Relaxed structures: Zr2CN

In Zr2CN, every Zr atom was replaced by Ti, Nb or Hf. Each began in the structure of Zr2CN, and the atoms and the lattice relaxed within its symmetry.

Zr2CN (P4/mmm), relaxed in PBE (VASP):
{"group": "P4/mmm", "cell": {"a": 3.29, "c": 4.654}, "sites": [["C", "1d", 0.5, 0.5, 0.5], ["N", "1a", 0, 0, 0], ["Zr", "1b", 0, 0, 0.5], ["Zr", "1c", 0.5, 0.5, 0]]}

Zr2CN (P4/mmm), relaxed in AM05 (SIESTA):
{"group": "P4/mmm", "cell": {"a": 3.264, "c": 4.613}, "sites": [["C", "1d", 0.5, 0.5, 0.5], ["N", "1a", 0, 0, 0], ["Zr", "1b", 0, 0, 0.5], ["Zr", "1c", 0.5, 0.5, 0]]}

Ti2CN (P4/mmm), relaxed in PBE (VASP):
{"group": "P4/mmm", "cell": {"a": 3.032, "c": 4.29}, "sites": [["C", "1d", 0.5, 0.5, 0.5], ["N", "1a", 0, 0, 0], ["Ti", "1b", 0, 0, 0.5], ["Ti", "1c", 0.5, 0.5, 0]]}

Ti2CN (P4/mmm), relaxed in r2SCAN (VASP):
{"group": "P4/mmm", "cell": {"a": 3.027, "c": 4.285}, "sites": [["C", "1d", 0.5, 0.5, 0.5], ["N", "1a", 0, 0, 0], ["Ti", "1b", 0, 0, 0.5], ["Ti", "1c", 0.5, 0.5, 0]]}

Ti2CN (P4/mmm), relaxed in AM05 (SIESTA):
{"group": "P4/mmm", "cell": {"a": 3.006, "c": 4.251}, "sites": [["C", "1d", 0.5, 0.5, 0.5], ["N", "1a", 0, 0, 0], ["Ti", "1b", 0, 0, 0.5], ["Ti", "1c", 0.5, 0.5, 0]]}

Nb2CN (P4/mmm), unstable to distortion according to a learned potential, relaxed in PBE (VASP):
{"group": "P4/mmm", "cell": {"a": 3.145, "c": 4.457}, "sites": [["C", "1d", 0.5, 0.5, 0.5], ["N", "1a", 0, 0, 0], ["Nb", "1b", 0, 0, 0.5], ["Nb", "1c", 0.5, 0.5, 0]]}

Nb2CN (P4/mmm), unstable to distortion according to a learned potential, relaxed in r2SCAN (VASP):
{"group": "P4/mmm", "cell": {"a": 3.164, "c": 4.485}, "sites": [["C", "1d", 0.5, 0.5, 0.5], ["N", "1a", 0, 0, 0], ["Nb", "1b", 0, 0, 0.5], ["Nb", "1c", 0.5, 0.5, 0]]}

Nb2CN (P4/mmm), unstable to distortion according to a learned potential, relaxed in AM05 (SIESTA):
{"group": "P4/mmm", "cell": {"a": 3.121, "c": 4.422}, "sites": [["C", "1d", 0.5, 0.5, 0.5], ["N", "1a", 0, 0, 0], ["Nb", "1b", 0, 0, 0.5], ["Nb", "1c", 0.5, 0.5, 0]]}

Hf2CN (P4/mmm), relaxed in PBE (VASP):
{"group": "P4/mmm", "cell": {"a": 3.246, "c": 4.592}, "sites": [["C", "1d", 0.5, 0.5, 0.5], ["Hf", "1b", 0, 0, 0.5], ["Hf", "1c", 0.5, 0.5, 0], ["N", "1a", 0, 0, 0]]}

Hf2CN (P4/mmm), relaxed in AM05 (SIESTA):
{"group": "P4/mmm", "cell": {"a": 3.219, "c": 4.553}, "sites": [["C", "1d", 0.5, 0.5, 0.5], ["Hf", "1b", 0, 0, 0.5], ["Hf", "1c", 0.5, 0.5, 0], ["N", "1a", 0, 0, 0]]}

Ti2CN (P4/mmm), held on the lattice of Zr2CN, relaxed in PBE (VASP):
{"group": "P4/mmm", "cell": {"a": 3.29, "c": 4.654}, "sites": [["C", "1d", 0.5, 0.5, 0.5], ["N", "1a", 0, 0, 0], ["Ti", "1b", 0, 0, 0.5], ["Ti", "1c", 0.5, 0.5, 0]]}

Ti2CN (P4/mmm), held on the lattice of Zr2CN, relaxed in r2SCAN (VASP):
{"group": "P4/mmm", "cell": {"a": 3.288, "c": 4.65}, "sites": [["C", "1d", 0.5, 0.5, 0.5], ["N", "1a", 0, 0, 0], ["Ti", "1b", 0, 0, 0.5], ["Ti", "1c", 0.5, 0.5, 0]]}

Ti2CN (P4/mmm), held on the lattice of Zr2CN, relaxed in AM05 (SIESTA):
{"group": "P4/mmm", "cell": {"a": 3.264, "c": 4.613}, "sites": [["C", "1d", 0.5, 0.5, 0.5], ["N", "1a", 0, 0, 0], ["Ti", "1b", 0, 0, 0.5], ["Ti", "1c", 0.5, 0.5, 0]]}
